Relaxed structures: CaCr2B6

One point defect at a time was put into CaCr2B6: B vacancy (site 1 of 2); N interstitial. The perfect cell has 27 atoms. Its lattice was held, and the atoms relaxed.

A neutral B vacancy (site 1 of 2) in CaCr2B6 (Immm), 27-atom cell, relaxed in r2SCAN:
{"group": "Imm2", "cell": {"a": 8.267, "b": 9.085, "c": 6.559}, "sites": [["B", "2b", 0, 0.5, 0.3641], ["B", "4c", 0.1964, 0.5, 0.2628], ["B", "4c", 0.2196, 0.5, 0.7243], ["B", "4d", 0, 0.1688, 0.3666], ["B", "4d", 0, 0.1716, 0.6385], ["B", "8e", 0.1971, 0.1683, 0.2676], ["B", "8e", 0.1982, 0.167, 0.7356], ["Ca", "2a", 0, 0, 0.9928], ["Ca", "4d", 0, 0.3337, 0.0028], ["Cr", "4c", 0.1544, 0, 0.4991], ["Cr", "8e", 0.1568, 0.3383, 0.5013]]}

A neutral B vacancy (site 1 of 2) in CaCr2B6 (Immm), 27-atom cell, relaxed in PBEsol:
{"group": "Imm2", "cell": {"a": 8.25, "b": 9.039, "c": 6.522}, "sites": [["B", "2a", 0, 0, 0.3641], ["B", "4c", 0.1964, 0, 0.2626], ["B", "4c", 0.2178, 0, 0.7244], ["B", "4d", 0, 0.3291, 0.6387], ["B", "4d", 0, 0.3313, 0.3658], ["B", "8e", 0.1974, 0.3317, 0.2674], ["B", "8e", 0.1981, 0.3331, 0.7357], ["Ca", "2b", 0, 0.5, 0.9937], ["Ca", "4d", 0, 0.1664, 0.0032], ["Cr", "4c", 0.1546, 0.5, 0.499], ["Cr", "8e", 0.1564, 0.1619, 0.5013]]}

A neutral B vacancy (site 1 of 2) in CaCr2B6 (Immm), 27-atom cell, relaxed in r2SCAN+rVV10:
{"group": "Imm2", "cell": {"a": 8.261, "b": 9.072, "c": 6.546}, "sites": [["B", "2b", 0, 0.5, 0.364], ["B", "4c", 0.1963, 0.5, 0.2626], ["B", "4c", 0.2188, 0.5, 0.7246], ["B", "4d", 0, 0.1687, 0.3661], ["B", "4d", 0, 0.1714, 0.6388], ["B", "8e", 0.1971, 0.1683, 0.2674], ["B", "8e", 0.1982, 0.167, 0.7358], ["Ca", "2a", 0, 0, 0.9934], ["Ca", "4d", 0, 0.3337, 0.0026], ["Cr", "4c", 0.1545, 0, 0.4991], ["Cr", "8e", 0.1566, 0.3382, 0.5014]]}

A neutral N interstitial in CaCr2B6 (Immm), 27-atom cell, relaxed in r2SCAN:
{"group": "Imm2", "cell": {"a": 6.559, "b": 9.085, "c": 8.267}, "sites": [["B", "4c", 0.1314, 0.5, 0.4957], ["B", "4c", 0.2291, 0, 0.1829], ["B", "4c", 0.2349, 0.5, 0.3001], ["B", "8e", 0.1389, 0.1687, 0.5035], ["B", "8e", 0.2376, 0.1686, 0.6984], ["B", "8e", 0.2418, 0.1674, 0.3104], ["Ca", "2b", 0, 0.5, 0.0061], ["Ca", "4d", 0, 0.1814, 0.9761], ["Cr", "2a", 0, 0, 0.3597], ["Cr", "2a", 0, 0, 0.6605], ["Cr", "4d", 0, 0.3308, 0.3442], ["Cr", "4d", 0, 0.3388, 0.6565], ["N", "2a", 0, 0, 0.1367]]}

A neutral N interstitial in CaCr2B6 (Immm), 27-atom cell, relaxed in PBEsol:
{"group": "Imm2", "cell": {"a": 6.522, "b": 9.039, "c": 8.25}, "sites": [["B", "4c", 0.1319, 0, 0.5046], ["B", "4c", 0.2301, 0.5, 0.8176], ["B", "4c", 0.2347, 0, 0.7003], ["B", "8e", 0.1388, 0.3314, 0.4962], ["B", "8e", 0.2376, 0.3309, 0.3015], ["B", "8e", 0.2421, 0.3332, 0.6894], ["Ca", "2a", 0, 0, 0.9928], ["Ca", "4d", 0, 0.3187, 0.0247], ["Cr", "2b", 0, 0.5, 0.3393], ["Cr", "2b", 0, 0.5, 0.6408], ["Cr", "4d", 0, 0.1607, 0.3435], ["Cr", "4d", 0, 0.1696, 0.6557], ["N", "2b", 0, 0.5, 0.8632]]}

A neutral N interstitial in CaCr2B6 (Immm), 27-atom cell, relaxed in r2SCAN+rVV10:
{"group": "Imm2", "cell": {"a": 6.546, "b": 9.072, "c": 8.261}, "sites": [["B", "4c", 0.1317, 0.5, 0.4956], ["B", "4c", 0.2294, 0, 0.1829], ["B", "4c", 0.2351, 0.5, 0.3001], ["B", "8e", 0.1392, 0.1687, 0.5035], ["B", "8e", 0.2378, 0.1687, 0.6982], ["B", "8e", 0.242, 0.1673, 0.3104], ["Ca", "2b", 0, 0.5, 0.0061], ["Ca", "4d", 0, 0.1814, 0.976], ["Cr", "2a", 0, 0, 0.3598], ["Cr", "2a", 0, 0, 0.6605], ["Cr", "4d", 0, 0.3307, 0.3442], ["Cr", "4d", 0, 0.339, 0.6565], ["N", "2a", 0, 0, 0.1367]]}
